Crystal record: Ba4BiSb3O10 (P1)

Ba4BiSb3O10 was built from Ba2Bi2O5 (P21/c) by replacing 75% of the Bi by Sb in an ordered pattern.

How was it computed?
r2SCAN: meta-GGA DFT, gave the structure
HSE06: hybrid DFT, relaxed for itself

Computing times, on virtual CPUs of a shared AMD EPYC server
Method | k-points | One run
r2SCAN | 3×3×4 | 2.2 min on 1 CPU
HSE06 | 2×2×3 | 2.1 min on 1 CPU
One run is the wall time to compute the 18-atom cell from scratch, at fixed geometry with those k-points, plus any analysis of its bands, orbitals and charges, which differs between methods. Semilocal runs correct the energies, forces and stresses of HSE06 for a coarse k-mesh, and a single run's time leaves them out.

Spin-orbit coupling is left out of the properties listed below, though the crystal holds Bi and Sb. A static permittivity above about 25 can be sensitive to the pseudopotential for Ba. Programs then differ by 10 to 40%, and two that agree can share an error. The HSE06 k-mesh is coarse, which can put its gap about 0.05 eV off.

Where are the atoms?
The crystal is triclinic (P1). Its primitive cell in POSCAR format:
Ba4BiSb3O10
1.0
7.292 -0.0571 0.1085
-0.0574 7.5317 -0.0268
-0.9586 -0.0131 6.0186
O Ba Sb Bi
10 4 3 1
Direct
0.0199 0.0223 0.9874
0.0019 0.4701 0.4628
0.3255 0.7744 0.9521
0.7018 0.2719 0.0357
0.6989 0.2314 0.5547
0.3185 0.7286 0.4559
0.3041 0.0866 0.6942
0.686 0.9224 0.2479
0.6786 0.5737 0.7502
0.3046 0.4131 0.2004
0.3627 0.0685 0.2568
0.635 0.9174 0.7906
0.6345 0.5829 0.2897
0.3352 0.432 0.7513
0.1317 0.6031 0.2437
0.8487 0.3774 0.7891
0.1344 0.8946 0.7509
0.8781 0.1297 0.2866

What does the calculation predict?
Method | Band gap (eV) | Formation energy (eV/atom) | Volume per atom (Å³) | Mean static permittivity
r2SCAN | 2.29 | −2.198 | 18.41 | 21.9
HSE06 | 3.01 | −2.022 | 18.62 | n/a

In r2SCAN the gap is indirect. PBEsol in a DFT program disagrees on the mean static permittivity, giving 27.8.

What is known of its stability?
At 0 K, r2SCAN finds no imaginary vibration at the zone centre. Its r2SCAN energy of mixing from Ba2Bi2O5 and Ba2Sb2O5 in the P21/c structure is −8 meV/atom.